Relaxed structures: TiSe

In TiSe, a fraction x of the Ti atoms was replaced by Cr. Every composition used one cell of 12 atoms with 6 of these sites, and the atoms and the lattice relaxed.

TiSe (P63/mmc), relaxed in TM (VASP):
{"group": "P6_3/mmc", "cell": {"a": 3.368, "c": 6.815}, "sites": [["Se", "2c", "1/3", "2/3", 0.25], ["Ti", "2a", 0, 0, 0]]}

Ti5CrSe6 (P-31m), spin-polarized, unstable to distortion according to a learned potential, relaxed in r2SCAN (our DFT code) (doubtful):
{"group": "P-31m", "cell": {"a": 6.249, "c": 6.495}, "sites": [["Cr", "1a", 0, 0, 0], ["Se", "6k", 0, 0.3362, 0.2535], ["Ti", "1b", 0, 0, 0.5], ["Ti", "2c", "1/3", "2/3", 0], ["Ti", "2d", "1/3", "2/3", 0.5]]}

TiCrSe2 (P-31m), spin-polarized, relaxed in r2SCAN (our DFT code) (doubtful):
{"group": "P-31m", "cell": {"a": 6.4, "c": 6.33}, "sites": [["Cr", "1a", 0, 0, 0], ["Cr", "2d", "1/3", "2/3", 0.5], ["Se", "6k", 0, 0.3309, 0.2478], ["Ti", "1b", 0, 0, 0.5], ["Ti", "2c", "1/3", "2/3", 0]]}

TiCrSe2 (P-31m), spin-polarized, relaxed in TM (VASP) (doubtful):
{"group": "P-31m", "cell": {"a": 6.138, "c": 6.413}, "sites": [["Cr", "1a", 0, 0, 0], ["Cr", "2d", "1/3", "2/3", 0.5], ["Se", "6k", 0, 0.3342, 0.2524], ["Ti", "1b", 0, 0, 0.5], ["Ti", "2c", "1/3", "2/3", 0]]}

TiCr5Se6 (P-31m), spin-polarized, relaxed in r2SCAN (our DFT code) (doubtful):
{"group": "P-31m", "cell": {"a": 6.504, "c": 6.185}, "sites": [["Cr", "1a", 0, 0, 0], ["Cr", "2c", "1/3", "2/3", 0], ["Cr", "2d", "1/3", "2/3", 0.5], ["Se", "6k", 0, 0.336, 0.2491], ["Ti", "1b", 0, 0, 0.5]]}

CrSe (P63/mmc), spin-polarized, relaxed in TM (VASP):
{"group": "P6_3/mmc", "cell": {"a": 3.698, "c": 6.034}, "sites": [["Cr", "2a", 0, 0, 0], ["Se", "2d", "1/3", "2/3", 0.75]]}
